Relaxed structures: Nb2VCN2

In Nb2VCN2, one C atom in 4 (site 1 of 2) was replaced by B, O or P. All runs used one cell of 24 atoms, in which the atoms and the lattice relaxed.

Nb2VCN2 (Pm), relaxed in r2SCAN:
{"group": "Pm", "cell": {"a": 5.843, "b": 2.797, "c": 7.716, "beta": 100.86}, "sites": [["C", "1a", 0.7292, 0, 0.8845], ["C", "1a", 0.8922, 0, 0.5642], ["N", "1a", 0.0646, 0, 0.2161], ["N", "1a", 0.2166, 0, 0.8963], ["N", "1a", 0.3889, 0, 0.557], ["N", "1a", 0.5448, 0, 0.2157], ["Nb", "1b", 0.1116, 0.5, 0.4428], ["Nb", "1b", 0.4407, 0.5, 0.783], ["Nb", "1b", 0.6114, 0.5, 0.4437], ["Nb", "1b", 0.7796, 0.5, 0.1086], ["V", "1b", 0.2752, 0.5, 0.1069], ["V", "1b", 0.9453, 0.5, 0.7811]]}

B substituting for C (site 1 of 2) in Nb2VCN2 (Pm), 1 in 4, relaxed in r2SCAN:
24
Lattice="0 -5.6008 0 5.8791 0 -0.0007 -1.4706 2.8004 7.595" pbc="T T T"
V 1.459 -4.2 0.818
Nb 4.416 -4.205 0.843
V 1.459 -1.4 0.818
Nb 4.416 -1.396 0.843
N 0.06 -2.8 1.642
N 0.065 0 1.649
N 2.885 -2.8 1.651
N 2.875 0 1.65
Nb 0.007 -4.201 3.356
Nb 2.939 -4.201 3.373
Nb 0.007 -1.4 3.356
Nb 2.939 -1.4 3.373
N 1.469 -2.8 4.216
N 1.459 0 4.226
C 4.417 -2.8 4.27
C 4.422 0 4.281
Nb 1.417 -1.404 5.945
V 4.435 -1.419 5.927
Nb 1.417 1.404 5.945
V 4.435 1.419 5.927
C 2.989 -2.8 6.723
B 3.01 0 6.674
N -0.051 -2.8 6.827
N -0.045 0 6.798

O substituting for C (site 1 of 2) in Nb2VCN2 (Pm), 1 in 4, relaxed in r2SCAN:
24
Lattice="0 -5.6161 0 5.8188 0 0.0022 -1.4518 2.808 7.5477" pbc="T T T"
V 1.445 -4.205 0.802
Nb 4.375 -4.23 0.833
V 1.445 -1.411 0.802
Nb 4.375 -1.386 0.833
N 0.054 -2.808 1.617
N 2.86 -2.808 1.618
N 0.046 0 1.633
N 2.873 0 1.636
Nb 0.002 -4.213 3.347
Nb 0.002 -1.403 3.347
Nb 2.913 -4.213 3.358
Nb 2.913 -1.403 3.358
N 1.445 -2.808 4.215
N 1.46 0 4.22
C 4.378 -2.808 4.268
C 4.364 0 4.282
Nb 1.419 -1.42 5.899
V 4.398 -1.432 5.878
Nb 1.419 1.42 5.899
V 4.398 1.432 5.878
N -0.038 -2.808 6.727
C 2.964 -2.808 6.675
O 2.934 0 6.707
N -0.041 0 6.764

P substituting for C (site 1 of 2) in Nb2VCN2 (Pm), 1 in 4, relaxed in r2SCAN:
24
Lattice="0 -5.6765 0 5.9275 0 -0.0051 -1.4884 2.8383 7.6309" pbc="T T T"
V 1.463 -4.249 0.828
V 1.463 -1.428 0.828
Nb 4.439 -4.296 0.911
Nb 4.439 -1.381 0.911
N 0.051 -2.838 1.666
N 2.905 -2.838 1.675
N 0.064 0 1.662
N 2.883 0 1.672
Nb 0 -4.26 3.371
Nb 2.952 -4.258 3.405
Nb 0 -1.417 3.371
Nb 2.952 -1.418 3.405
N 1.468 -2.838 4.224
N 1.46 0 4.234
C 4.453 -2.838 4.259
C 4.457 0 4.269
Nb 1.373 -1.455 5.938
V 4.527 -1.519 5.904
Nb 1.373 1.455 5.938
V 4.527 1.519 5.904
P 3.098 0 6.675
C 2.992 -2.838 6.762
N -0.014 0 6.843
N -0.058 -2.838 6.853
